Relaxed structures: CdSnZn2Te4

Films of CdSnZn2Te4 with (100) faces were cut to different thicknesses. Each has the bulk's composition, and bare surfaces. Indices refer to the conventional cell of the ordered crystal (C2/m). On the hexagonal axes of the simpler crystal in which Cd and Sn aren't told apart, (100) is of the type {0001}. The in-plane lattice was held at the bulk's, and all atoms relaxed.

The (100) surface of CdSnZn2Te4 (C2/m), 6.8 Å film, relaxed in r2SCAN (VASP):
8
Lattice="4.2173 0 0 0 7.2636 0 0 0 19.6343" pbc="T T F"
Zn 0 2.244 7.53
Te 2.109 3.717 7.651
Te 0 6.991 7.899
Sn 2.109 1.21 9.817
Cd 0 4.842 9.817
Te 0 2.693 11.735
Te 2.109 5.966 11.983
Zn 0 0.176 12.104

The (100) surface of CdSnZn2Te4 (C2/m), 6.8 Å film, relaxed in PBEsol (VASP):
8
Lattice="4.1645 0 0 0 7.1747 0 0 0 19.6343" pbc="T T F"
Zn 0 2.249 7.606
Te 2.082 3.76 7.706
Te 0 6.9 7.887
Sn 2.082 1.195 9.817
Cd 0 4.783 9.817
Te 0 2.665 11.747
Te 2.082 5.805 11.929
Zn 0 0.142 12.028

The (100) surface of CdSnZn2Te4 (C2/m), 13.7 Å film, relaxed in r2SCAN (VASP):
16
Lattice="4.2173 0 0 0 7.2636 0 0 0 26.4752" pbc="T T F"
Zn 0 2.484 7.476
Te 2.109 3.946 7.612
Te 0 7.203 7.823
Sn 2.109 1.078 9.676
Cd 0 4.879 9.892
Te 0 2.529 11.657
Te 2.109 6.091 11.654
Zn 2.109 3.512 13.224
Zn 0 0.117 13.251
Te 2.109 1.101 14.818
Te 0 4.803 14.821
Cd 2.109 6.014 16.583
Sn 0 2.552 16.799
Te 2.109 3.691 18.653
Te 0 6.948 18.863
Zn 2.109 1.146 18.999

The (100) surface of CdSnZn2Te4 (C2/m), 13.7 Å film, relaxed in PBEsol (VASP):
16
Lattice="4.1645 0 0 0 7.1747 0 0 0 26.4752" pbc="T T F"
Zn 0 2.441 7.605
Te 2.082 3.944 7.726
Te 0 7.065 7.869
Sn 2.082 1.082 9.722
Cd 0 4.818 9.94
Te 0 2.476 11.673
Te 2.082 6.011 11.704
Zn 0 0.079 13.24
Zn 2.082 3.506 13.235
Te 2.082 1.11 14.802
Te 0 4.749 14.771
Cd 2.082 5.942 16.535
Sn 0 2.504 16.753
Te 2.082 3.695 18.606
Te 0 6.816 18.749
Zn 2.082 1.144 18.87

The (100) surface of CdSnZn2Te4 (C2/m), 20.5 Å film, relaxed in r2SCAN (VASP):
24
Lattice="4.2173 0 0 0 7.2636 0 0 0 33.316" pbc="T T F"
Zn 0 2.529 7.428
Te 2.109 4.002 7.545
Te 0 7.256 7.803
Sn 2.109 1.127 9.65
Cd 0 4.841 9.825
Te 2.109 6.114 11.576
Te 0 2.55 11.672
Zn 0 7.259 13.111
Zn 2.109 3.554 13.235
Te 2.109 1.163 14.797
Te 0 4.879 14.778
Sn 0 2.42 16.658
Cd 2.109 6.052 16.658
Te 2.109 3.676 18.519
Te 0 7.224 18.538
Zn 2.109 1.286 20.081
Zn 0 4.844 20.205
Te 0 2.29 21.644
Te 2.109 5.99 21.74
Cd 0 7.263 23.491
Sn 2.109 3.713 23.666
Te 0 4.847 25.513
Te 2.109 0.838 25.771
Zn 0 2.311 25.888

The (100) surface of CdSnZn2Te4 (C2/m), 20.5 Å film, relaxed in PBEsol (VASP):
24
Lattice="4.1645 0 0 0 7.1747 0 0 0 33.316" pbc="T T F"
Zn 0 2.503 7.584
Te 2.082 4.011 7.694
Te 0 7.141 7.913
Sn 2.082 1.145 9.757
Cd 0 4.797 9.91
Te 0 2.518 11.736
Te 2.082 6.029 11.669
Zn 0 0.013 13.149
Zn 2.082 3.561 13.305
Te 2.082 1.157 14.807
Te 0 4.828 14.802
Sn 0 2.39 16.658
Cd 2.082 5.978 16.658
Te 2.082 3.624 18.51
Te 0 7.127 18.514
Zn 2.082 1.22 20.011
Zn 0 4.767 20.167
Te 0 2.263 21.58
Te 2.082 5.926 21.647
Cd 0 7.158 23.406
Sn 2.082 3.636 23.559
Te 0 4.815 25.404
Te 2.082 0.77 25.622
Zn 0 2.277 25.732
